Crystal record: Y2ZrIr3 (P-3m1)

This crystal was modelled from Y2ZrRh3 (P-3m1) by replacing Rh by Ir.

The geometry is from r2SCAN (500 eV cutoff) under symmetry constraints. Values from the hybrid HSE06 follow a separate relaxation.

Computing times, on virtual CPUs of a shared AMD EPYC server
Method | k-points | One run
r2SCAN | 9×9×6 | 60 s on 1 CPU
r2SCAN+SOC | 9×9×6 | 1.9 min on 1 CPU
HSE06 | 7×7×5 | 49 s on 4 CPUs
One run is the wall time to compute the 6-atom cell from scratch, at fixed geometry with those k-points, plus any analysis of its bands, orbitals and charges, which differs between methods.

The plasma energy is the unscreened one, from the bands' slopes on the Fermi surface, which was sampled on a fine grid of its own, and not on the k-mesh. It is not the plasmon's energy, which is shifted by transitions between bands. Among metals that have been measured, Drude fits to optical data mostly come within 10% of such values for simple and noble metals. They are up to about 40% lower for transition metals and their compounds, and lower still for strongly correlated ones. The mean over directions is a root mean square. Spin-orbit coupling can matter with Ir: in tests on metals with 5d elements, it lowered the plasma energy by 5% typically and 17% at most. The product ρλ of resistivity and mean free path follows from the Fermi surface alone, which was sampled on a fine grid of its own, and not on the k-mesh. It assumes one mean free path λ for all electrons, and gives neither ρ nor λ by itself. The smaller it is, the less resistivity a thin film's or wire's surfaces add. As a guide to real films it is rough: among metals that have been measured, fits to resistivity against thickness match it for some, and are larger for most, at times tenfold. The mean over directions is a harmonic one. Spin-orbit coupling can matter with Ir: in tests on W and Pt, it raised ρλ by 10 to 25%. HSE06 tends to make a metal's bands too wide and its moments too large, so a GGA is often nearer to measurement.

The crystal is trigonal (P-3m1). Its primitive cell in extended XYZ format, in Å:
6
Lattice="4.7531 0 0 -2.3766 4.1163 0 0 0 5.9077" pbc="T T T"
Y 0 2.744 1.995
Y 2.377 1.372 3.913
Zr 0 0 0
Ir 0 0 2.954
Ir 0 2.744 5.074
Ir 2.377 1.372 0.834

At 0 K, PBEsol in a DFT program finds almost no stiffness against one strain.

Property | Method and value
Formation energy (eV/atom) | r2SCAN gives −0.867, HSE06 gives −0.901
Volume per atom (Å³) | r2SCAN gives 19.26, HSE06 gives 19.09
Drude plasma energy (mean over directions), in eV | r2SCAN gives 5.10
Resistivity times mean free path, ρλ (mean over directions), in 10⁻¹⁶ Ω m² | r2SCAN gives 12.1

It has no band gap in r2SCAN. It has none in HSE06 either.